Crystal record: PtCu3Al8 (I4/mmm)

The starting structure is that of Al2Cu (P4/mmm), with 1/4 of the Cu replaced by Pt in one ordered arrangement.

How was it computed?
r2SCAN: meta-GGA DFT (VASP), gave the structure
SevenNet-l3i5: machine-learned potential, relaxed for itself

Computing times, on virtual CPUs of a shared AMD EPYC server
Method | k-points | One run
r2SCAN (VASP) | 7×7×7 | not given
r2SCAN (GPAW) | 7×7×7 | 6.2 min on 6 CPUs
SevenNet-l3i5 | n/a | under 1 s on 1 CPU
One run is the wall time to compute the 12-atom cell from scratch, at fixed geometry with those k-points, plus any analysis of its bands, orbitals and charges, which differs between methods.

A machine-learned potential finds that this structure, once disturbed, distorts and gains at least 85 meV per atom. The density of states is a broadened average over interpolated bands, and can be 20% or more from the value at the Fermi level itself.

Where are the atoms?
data_PtCu3Al8
_symmetry_space_group_name_H-M 'I4/mmm'
_symmetry_Int_Tables_number 139
_cell_length_a 5.858
_cell_length_b 5.858
_cell_length_c 11.397
_cell_angle_alpha 90
_cell_angle_beta 90
_cell_angle_gamma 90
loop_
_atom_site_label
_atom_site_fract_x
_atom_site_fract_y
_atom_site_fract_z
Al1 0.2543 0.2543 0.1259
Cu1 0 0 0.2493
Cu2 0 0 0.5
Pt1 0 0 0

What is known of its stability?
At 0 K, SevenNet-l3i5 finds it unstable, with imaginary vibration at the zone centre (down to 93i cm⁻¹).

What does the calculation predict?
Property | r2SCAN | SevenNet-l3i5
Formation energy (eV/atom) | −0.213 | −0.234
Volume per atom (Å³) | 16.30 | 16.64
Density of states within 0.4 eV of E_F (states/eV per atom) | 0.32 | n/a

It has no band gap in r2SCAN.